Relaxed structures: Na2Ga2O2SSe

One point defect at a time was put into Na2Ga2O2SSe: Se vacancy; S-on-Se antisite. The perfect cell has 32 atoms. Its lattice was held, and the atoms relaxed.

Na2Ga2O2SSe (Pm), relaxed in HSE06:
{"group": "Pm", "cell": {"a": 5.659, "b": 3.748, "c": 7.295, "beta": 90.08}, "sites": [["Ga", "1b", 0.4204, 0.5, 0.8366], ["Ga", "1b", 0.9196, 0.5, 0.6026], ["Na", "1a", 0.5108, 0, 0.4296], ["Na", "1a", 0.9996, 0, 0.9975], ["O", "1b", 0.092, 0.5, 0.8155], ["O", "1b", 0.5927, 0.5, 0.6233], ["S", "1a", 0.5082, 0, 0.0097], ["Se", "1a", 0.0171, 0, 0.4097]]}

Na2Ga2O2SSe (Pm), relaxed in r2SCAN+D3(BJ):
{"group": "Pm", "cell": {"a": 5.622, "b": 3.712, "c": 7.178, "beta": 90.12}, "sites": [["Ga", "1b", 0.4194, 0.5, 0.8377], ["Ga", "1b", 0.9184, 0.5, 0.602], ["Na", "1a", 0.0004, 0, 0.0009], ["Na", "1a", 0.5131, 0, 0.4243], ["O", "1b", 0.0887, 0.5, 0.8197], ["O", "1b", 0.589, 0.5, 0.6195], ["S", "1a", 0.5108, 0, 0.0131], ["Se", "1a", 0.0205, 0, 0.4076]]}

A neutral Se vacancy in Na2Ga2O2SSe (Pm), 32-atom cell, relaxed in HSE06:
31
Lattice="-5.6418 0 -7.3013 5.6771 0 -7.2893 5.6594 -7.4958 0.006" pbc="T T T"
Na 2.917 -3.857 -11.395
Ga 5.251 -6.095 -10.139
O 3.38 -1.896 -10.057
Ga -0.409 -1.401 -10.145
O 3.394 -5.761 -10.014
O 0.547 -5.565 -8.711
O 6.24 -5.733 -8.603
O 0.581 -1.763 -8.609
Ga 2.396 -5.635 -8.484
Ga 8.089 -5.626 -8.469
Ga -3.264 -1.86 -8.49
Ga 2.43 -1.87 -8.475
Na 0.022 -3.697 -7.354
Na 5.682 -3.799 -7.348
S 2.901 -3.757 -7.232
S -2.758 -3.739 -7.238
Na 0.028 0 -7.185
S 2.992 0 -7.189
S -2.89 0 -7.135
Se 0.096 -4.031 -4.271
Se 5.756 -3.465 -4.265
Se 0.053 0 -4.304
Na 2.831 0 -4.192
Na 2.899 -3.639 -4.099
Na -2.836 0 -4.122
Ga 5.212 -5.486 -2.961
Ga -0.448 -2.01 -2.967
O 3.362 -5.6 -2.762
O 3.377 -1.735 -2.719
O 0.529 -1.931 -1.416
Na -0.019 0 -0.274

A neutral Se vacancy in Na2Ga2O2SSe (Pm), 32-atom cell, relaxed in PBEsol:
31
Lattice="-5.6312 0 -7.2709 5.6597 0 -7.2537 5.6454 -7.4518 0.0086" pbc="T T T"
Na 2.907 -3.833 -11.35
Ga 5.245 -6.059 -10.104
Ga -0.401 -1.393 -10.112
O 3.378 -5.724 -9.988
O 3.357 -1.888 -10.028
O 0.534 -5.532 -8.651
O 0.568 -1.759 -8.557
O 6.213 -5.693 -8.548
Ga -3.252 -1.848 -8.45
Ga 2.394 -5.604 -8.442
Ga 8.071 -5.591 -8.421
Ga 2.425 -1.861 -8.43
Na 5.659 -3.778 -7.309
Na 0.013 -3.674 -7.317
S -2.753 -3.715 -7.183
S 2.892 -3.736 -7.175
Na 0.013 0 -7.157
S -2.874 0 -7.089
S 2.977 0 -7.139
Se 0.103 -4.01 -4.27
Se 5.748 -3.442 -4.261
Se 0.052 0 -4.298
Na 2.823 0 -4.186
Na 2.893 -3.619 -4.088
Na -2.851 0 -4.104
Ga -0.441 -1.998 -2.957
Ga 5.204 -5.454 -2.949
O 3.343 -5.564 -2.766
O 3.364 -1.728 -2.726
O 0.519 -1.92 -1.388
Na -0.02 0 -0.245

A neutral Se vacancy in Na2Ga2O2SSe (Pm), 32-atom cell, relaxed in r2SCAN:
31
Lattice="-5.6282 0 -7.2578 5.6664 0 -7.2482 5.6473 -7.4682 0.0048" pbc="T T T"
Na 2.921 -3.844 -11.346
Ga 5.242 -6.078 -10.091
Ga -0.405 -1.39 -10.096
O 3.383 -5.739 -9.969
O 3.365 -1.892 -10.012
O 0.539 -5.543 -8.645
O 0.572 -1.759 -8.552
O 6.22 -5.709 -8.547
Ga 2.392 -5.615 -8.433
Ga 8.071 -5.603 -8.419
Ga -3.255 -1.853 -8.438
Ga 2.424 -1.865 -8.424
Na 5.676 -3.787 -7.295
Na 0.029 -3.681 -7.3
S -2.744 -3.725 -7.186
S 2.903 -3.743 -7.181
S -2.873 0 -7.083
Na 0.027 0 -7.141
S 2.987 0 -7.141
Se 0.107 -4.017 -4.254
Se 0.059 0 -4.279
Se 5.754 -3.451 -4.249
Na 2.834 0 -4.188
Na 2.902 -3.624 -4.093
Na -2.844 0 -4.103
Ga 5.199 -5.465 -2.945
Ga -0.449 -2.003 -2.95
O 3.345 -5.576 -2.759
O 3.364 -1.729 -2.716
O 0.52 -1.925 -1.392
Na -0.012 0 -0.245

A neutral Se vacancy in Na2Ga2O2SSe (Pm), 32-atom cell, relaxed in r2SCAN+D3(BJ):
31
Lattice="-5.6016 0 -7.1823 5.6416 0 -7.1744 5.6216 -7.4243 0.004" pbc="T T T"
Na 2.914 -3.826 -11.254
Ga 5.222 -6.047 -10.004
Ga -0.4 -1.377 -10.008
O 3.365 -5.705 -9.878
O 3.343 -1.886 -9.922
O 6.187 -5.675 -8.456
O 0.532 -5.51 -8.542
O 0.565 -1.75 -8.46
Ga 2.383 -5.581 -8.339
Ga 8.035 -5.568 -8.327
Ga 2.414 -1.856 -8.331
Ga -3.238 -1.843 -8.343
Na 5.651 -3.769 -7.21
Na 0.029 -3.655 -7.214
S -2.723 -3.703 -7.09
S 2.898 -3.721 -7.086
Na 0.02 0 -7.067
S 2.982 0 -7.051
S -2.853 0 -6.987
Se 0.117 -4 -4.228
Se 5.739 -3.424 -4.224
Se 0.063 0 -4.247
Na 2.821 0 -4.163
Na 2.894 -3.599 -4.076
Na -2.845 0 -4.069
Ga 5.175 -5.431 -2.921
Ga -0.447 -1.993 -2.925
O 3.323 -5.538 -2.744
O 3.345 -1.719 -2.699
O 0.512 -1.914 -1.364
Na -0.006 0 -0.201

A neutral S-on-Se antisite in Na2Ga2O2SSe (Pm), 32-atom cell, relaxed in HSE06:
32
Lattice="-5.6418 0 -7.3013 5.6771 0 -7.2893 5.6594 -7.4958 0.006" pbc="T T T"
Na 0.05 0 -14.543
S 0.086 0 -11.503
Na 2.923 -3.761 -11.448
Ga 5.239 -5.669 -10.2
Ga -0.42 -1.827 -10.206
O 3.386 -5.647 -10.044
O 3.375 -1.873 -10.049
O 0.541 -5.626 -8.647
O 6.209 -5.645 -8.643
O 0.549 -1.851 -8.649
Ga 2.4 -5.631 -8.494
Ga 8.066 -5.625 -8.481
Ga -3.26 -1.865 -8.5
Ga 2.406 -1.871 -8.487
Na 5.677 -3.758 -7.325
Na 0.018 -3.738 -7.331
Na 0.018 0 -7.302
S 2.894 -3.751 -7.233
S -2.765 -3.745 -7.239
S -2.775 0 -7.216
S 2.913 0 -7.22
Se 0.108 -3.775 -4.304
Se 5.768 -3.721 -4.297
Se 0.098 0 -4.315
Na 2.905 -3.735 -4.152
Na -2.832 0 -4.162
Na 2.919 0 -4.186
Ga 5.21 -5.62 -2.9
Ga -0.45 -1.876 -2.906
O 3.358 -5.623 -2.753
O 3.369 -1.849 -2.749
O 0.523 -1.87 -1.351

A neutral S-on-Se antisite in Na2Ga2O2SSe (Pm), 32-atom cell, relaxed in PBEsol:
32
Lattice="-5.6312 0 -7.2709 5.6597 0 -7.2537 5.6454 -7.4518 0.0086" pbc="T T T"
Na 0.04 0 -14.466
S 2.898 -3.722 -14.441
S 0.088 0 -11.47
Na 2.915 -3.739 -11.403
Ga 5.228 -5.635 -10.157
Ga -0.418 -1.817 -10.165
O 3.365 -5.613 -10.017
O 3.354 -1.862 -10.021
O 0.526 -5.596 -8.585
O 6.18 -5.611 -8.583
O 0.535 -1.841 -8.592
Ga -3.251 -1.854 -8.458
Ga 2.395 -5.598 -8.45
Ga 8.046 -5.591 -8.435
Ga 2.401 -1.861 -8.443
Na 0.007 -3.716 -7.296
Na 5.652 -3.736 -7.288
Na 0.009 0 -7.268
S 2.884 -3.73 -7.178
S -2.766 0 -7.166
S 2.903 0 -7.167
Se 0.115 -3.751 -4.3
Se 5.761 -3.701 -4.292
Se 0.103 0 -4.311
Na -2.825 0 -4.152
Na 2.912 0 -4.174
Na 2.9 -3.713 -4.14
Ga 5.202 -5.588 -2.886
Ga -0.444 -1.864 -2.895
O 3.34 -5.59 -2.758
O 3.351 -1.839 -2.755
O 0.512 -1.855 -1.323

A neutral S-on-Se antisite in Na2Ga2O2SSe (Pm), 32-atom cell, relaxed in r2SCAN:
32
Lattice="-5.6282 0 -7.2578 5.6664 0 -7.2482 5.6473 -7.4682 0.0048" pbc="T T T"
Na 0.06 0 -14.439
Na 2.927 -3.748 -11.402
S 0.096 0 -11.442
Ga 5.226 -5.648 -10.143
Ga -0.422 -1.82 -10.147
O 3.37 -5.626 -10.002
O 3.359 -1.866 -10.006
O 0.531 -5.608 -8.58
O 6.187 -5.624 -8.579
O 0.539 -1.844 -8.584
Ga 2.393 -5.611 -8.444
Ga 8.047 -5.604 -8.434
Ga -3.255 -1.858 -8.449
Ga 2.399 -1.865 -8.438
Na 0.025 -3.724 -7.276
Na 5.672 -3.744 -7.271
S -2.751 -3.731 -7.191
S 2.897 -3.738 -7.186
S -2.759 0 -7.167
Na 0.025 0 -7.248
S 2.916 0 -7.173
Se 0.119 -3.761 -4.28
Se 5.766 -3.708 -4.275
Se 0.107 0 -4.291
Na -2.817 0 -4.154
Na 2.921 0 -4.18
Na 2.908 -3.721 -4.149
Ga 5.195 -5.599 -2.883
Ga -0.452 -1.869 -2.888
O 3.34 -5.602 -2.753
O 3.35 -1.842 -2.749
O 0.512 -1.861 -1.327

A neutral S-on-Se antisite in Na2Ga2O2SSe (Pm), 32-atom cell, relaxed in r2SCAN+D3(BJ):
32
Lattice="-5.6016 0 -7.1823 5.6416 0 -7.1744 5.6216 -7.4243 0.004" pbc="T T T"
S 2.911 -3.709 -14.272
Na 0.063 0 -14.271
Na 2.92 -3.726 -11.306
S 0.105 0 -11.343
Ga -0.42 -1.81 -10.05
Ga 5.202 -5.614 -10.046
O 3.347 -5.593 -9.911
O 3.336 -1.856 -9.916
O 0.522 -5.576 -8.477
O 6.152 -5.591 -8.48
O 0.531 -1.833 -8.484
Ga -3.24 -1.846 -8.354
Ga 2.381 -5.578 -8.35
Ga 8.01 -5.571 -8.341
Ga 2.388 -1.854 -8.345
Na 0.024 -3.701 -7.19
Na 5.646 -3.723 -7.186
Na 0.025 0 -7.164
S 2.891 -3.716 -7.093
S -2.737 0 -7.073
S 2.911 0 -7.082
Se 0.129 -3.737 -4.251
Se 0.117 0 -4.26
Se 5.75 -3.687 -4.247
Na 2.91 0 -4.155
Na 2.9 -3.698 -4.127
Na -2.801 0 -4.129
Ga 5.169 -5.567 -2.858
Ga -0.452 -1.857 -2.862
O 3.316 -5.568 -2.738
O 3.327 -1.831 -2.733
O 0.502 -1.848 -1.298
